Computed properties of Hf2Si3Ge (C2)

This crystal was built from TiSi2 (Fddd) by replacing 25% of the Si by Ge in an ordered pattern, then replacing Ti by Hf.

PBE: plane-wave DFT (Quantum ESPRESSO), gave the structure
PET-OMat-S: machine-learned potential, relaxed for itself

Computing times, on virtual CPUs of a shared server
Method | k-points | One run
PBE (Quantum ESPRESSO) | 9×9×9 | 3.1 min on 6 CPUs
r2SCAN (VASP) | 9×9×9 | not given
PET-OMat-S | n/a | under 1 s on 1 CPU
One run is the wall time to compute the 6-atom cell from scratch, at fixed geometry with those k-points, plus any analysis of its bands, orbitals and charges, which differs between methods.

The density of states is a broadened average over interpolated bands, and can be 20% or more from the value at the Fermi level itself.

The crystal is monoclinic (C2). Its primitive cell in extended XYZ format, in Å:
6
Lattice="-0.0027 4.3476 4.5001 2.548 0 4.4987 2.5507 4.3476 -0.0015" pbc="T T T"
Ge 2.548 7.327 4.499
Si 2.548 1.358 4.499
Si 1.274 0.831 2.249
Si 1.274 3.539 2.249
Hf 2.548 4.35 4.499
Hf 3.822 6.506 6.748

At 0 K, PET-OMat-S finds no imaginary vibration in a supercell of 48 atoms.

Property | PBE | PET-OMat-S
Formation energy (eV/atom) | −0.474 | −0.452
Volume per atom (Å³) | 16.63 | 16.68
Bulk modulus (GPa) | n/a | 127
Density of states at E_F (states/eV per atom) | 0.32 | n/a

It has no band gap in PBE, and the states at the Fermi level are mainly Hf d and Si p.